Relaxed structures: ZrTiSi2

Films of ZrTiSi2 with (010) faces were cut to different thicknesses. Each has the bulk's composition, and bare surfaces. Indices refer to the conventional cell of the ordered crystal (Pmc21). The in-plane lattice was held at the bulk's, and all atoms relaxed.

ZrTiSi2 (Pmc21), relaxed in LDA (GPAW):
{"group": "Pmc2_1", "cell": {"a": 3.672, "b": 5.101, "c": 6.687}, "sites": [["Si", "2a", 0, 0.3855, 0.0426], ["Si", "2b", 0.5, 0.1026, 0.9564], ["Ti", "2a", 0, 0.125, 0.6766], ["Zr", "2b", 0.5, 0.3787, 0.3245]]}

The (010) surface of ZrTiSi2 (Pmc21), 5.1 Å film, relaxed in LDA (GPAW):
8
Lattice="6.6871 0 0 0 3.6721 0 0 0 16.9375" pbc="T T F"
Si 3.145 0 6.382
Zr 1.103 1.836 6.676
Si 3.63 1.836 7.803
Ti 5.496 0 7.988
Ti 2.152 0 8.949
Si 0.287 1.836 9.134
Zr 4.447 1.836 10.261
Si 6.488 0 10.556

The (010) surface of ZrTiSi2 (Pmc21), 10.2 Å film, relaxed in LDA (GPAW):
16
Lattice="6.6871 0 0 0 3.6721 0 0 0 22.0485" pbc="T T F"
Si 3.166 0 6.433
Zr 1.113 1.836 6.603
Si 3.599 1.836 7.845
Ti 5.54 0 7.916
Si 0.307 1.836 9.027
Ti 2.138 0 9.097
Zr 4.488 1.836 10.346
Si 6.397 0 10.463
Si 3.053 0 11.586
Zr 1.144 1.836 11.703
Ti 5.481 0 12.952
Si 3.651 1.836 13.021
Ti 2.197 0 14.132
Si 0.256 1.836 14.203
Zr 4.457 1.836 15.445
Si 6.51 0 15.616

The (010) surface of ZrTiSi2 (Pmc21), 15.3 Å film, relaxed in LDA (GPAW):
24
Lattice="6.6871 0 0 0 3.6721 0 0 0 27.1594" pbc="T T F"
Si 3.169 0 6.441
Zr 1.121 1.836 6.597
Ti 5.532 0 7.916
Si 3.604 1.836 7.855
Si 0.305 1.836 9.013
Ti 2.137 0 9.094
Si 6.4 0 10.449
Zr 4.495 1.836 10.365
Si 3.053 0 11.595
Zr 1.165 1.836 11.665
Ti 5.509 0 12.941
Si 3.634 1.836 13.036
Si 0.29 1.836 14.123
Ti 2.166 0 14.219
Zr 4.508 1.836 15.494
Si 6.397 0 15.565
Si 3.056 0 16.71
Zr 1.151 1.836 16.794
Ti 5.48 0 18.065
Si 3.649 1.836 18.147
Ti 2.188 0 19.244
Si 0.26 1.836 19.304
Zr 4.465 1.836 20.562
Si 6.512 0 20.719
